Crystal record: Cr7Ag6O14 (R-3)

The starting structure is that of Na6Ni7O14 (R-3), with Ni replaced by Cr, and Na replaced by Ag.

VASP relaxed the atoms and the lattice in PBE+U, with PBE PAW potentials (O, Cr_pv, Ag), a 520 eV cutoff, Gaussian smearing of 0.05 eV, U = 3.7 eV on Cr d and 4×4×4 k-points along the computed cell's own vectors. r2SCAN was run once at that geometry, with no U, from the same starting spins. Its potential for Cr has the 3p shell in the core. The spins are collinear and spin–orbit coupling is left out, so no moment has an orbital part. An atom's moment is the part within a sphere round it, so the atoms' moments needn't add up to the cell's. In a test, such moments on V to Ni lay typically 0.2 to 0.4 μB from measured ordered moments. In a test, a search of spin orders like the one below ended with antiparallel spins for three in four known antiferromagnets, and with parallel ones for seven in eight ferromagnets.

Computing times, on virtual CPUs of a shared server
Method | k-points | Work | Runs | Total CPU time
PBE+U (VASP) | 4×4×4 | 1 cell of 27 atoms, relaxed | 5 | 5.9 h
r2SCAN (VASP) | 4×4×4 | 1 cell of 27 atoms, fixed geometry | 1 | 75 min
A total includes any relaxation, mostly from another method's geometry, and further runs for band edges, spin states, other properties or references, whose cells and meshes can differ.

A machine-learned potential finds that the relaxed structure, once disturbed, distorts and gains about 115 meV per atom or more. In a metal, r2SCAN tends to overstate moments. The PBE+U formation energy is against the pure elements, each relaxed by the same method but with no U on Cr. It includes the fitted corrections of Wang et al. (2021) that the Materials Project uses: −0.687 eV for each O and −1.999 eV for each Cr. In a test on known compounds, such values lay typically 0.05 eV per atom from measured enthalpies, and over 0.18 in one case of ten. It doesn't show whether the crystal is stable against other compounds.

Net spin moment of the 27-atom cell: PBE+U gives 20.00 μB, r2SCAN gives 19.98 μB
Formation energy: PBE+U gives −1.590 eV/atom
Volume: PBE+U gives 12.01 Å³ per atom

In PBE+U the state given has parallel spins, and no gap or one of under 0.1 eV. Its spins started with sizes of 4 μB on Cr. The crystal was first relaxed from a start with parallel spins, and two other patterns of signs were then tried at that geometry. The first state is the one given. The nearest other had antiparallel spins that don't cancel, with a net moment of 2.84 μB for this cell, and lay 20 meV per atom of Cr above it. An order that wasn't tried may lie lower. The relaxation kept the symmetry of the atoms and their starting spins. Any distortions of under 0.02 Å were then averaged out.

The crystal is trigonal (R-3). Its 27-atom cell in POSCAR format:
Cr7Ag6O14
1.0
3.9938 2.3058 5.8696
-3.9938 2.3058 5.8696
0 -4.6116 5.8696
O Cr Ag
14 7 6
Direct
0.0873 0.9415 0.6479
0.0585 0.3521 0.9127
0.37 0.5075 0.7981
0.2019 0.63 0.4925
0.7777 0.7777 0.7777
0.4925 0.2019 0.63
0.5075 0.7981 0.37
0.3521 0.9127 0.0585
0.6479 0.0873 0.9415
0.2223 0.2223 0.2223
0.63 0.4925 0.2019
0.7981 0.37 0.5075
0.9415 0.6479 0.0873
0.9127 0.0585 0.3521
0.0732 0.6464 0.7888
0.3536 0.2112 0.9268
0.2112 0.9268 0.3536
0.5 0.5 0.5
0.7888 0.0732 0.6464
0.6464 0.7888 0.0732
0.9268 0.3536 0.2112
0.1428 0.2772 0.5781
0.4219 0.8572 0.7228
0.2772 0.5781 0.1428
0.7228 0.4219 0.8572
0.5781 0.1428 0.2772
0.8572 0.7228 0.4219

Spin moments in μB, in the same order of atoms:
PBE+U: −0.10 −0.10 −0.06 −0.06 −0.05 −0.06 −0.06 −0.10 −0.10 −0.05 −0.06 −0.06 −0.10 −0.10 2.92 2.92 2.92 2.97 2.92 2.92 2.92 −0.01 −0.01 −0.01 −0.01 −0.01 −0.01
r2SCAN: −0.04 −0.04 −0.02 −0.02 −0.02 −0.02 −0.02 −0.04 −0.04 −0.02 −0.02 −0.02 −0.04 −0.04 2.82 2.82 2.82 2.87 2.82 2.82 2.82 0.01 0.01 0.01 0.01 0.01 0.01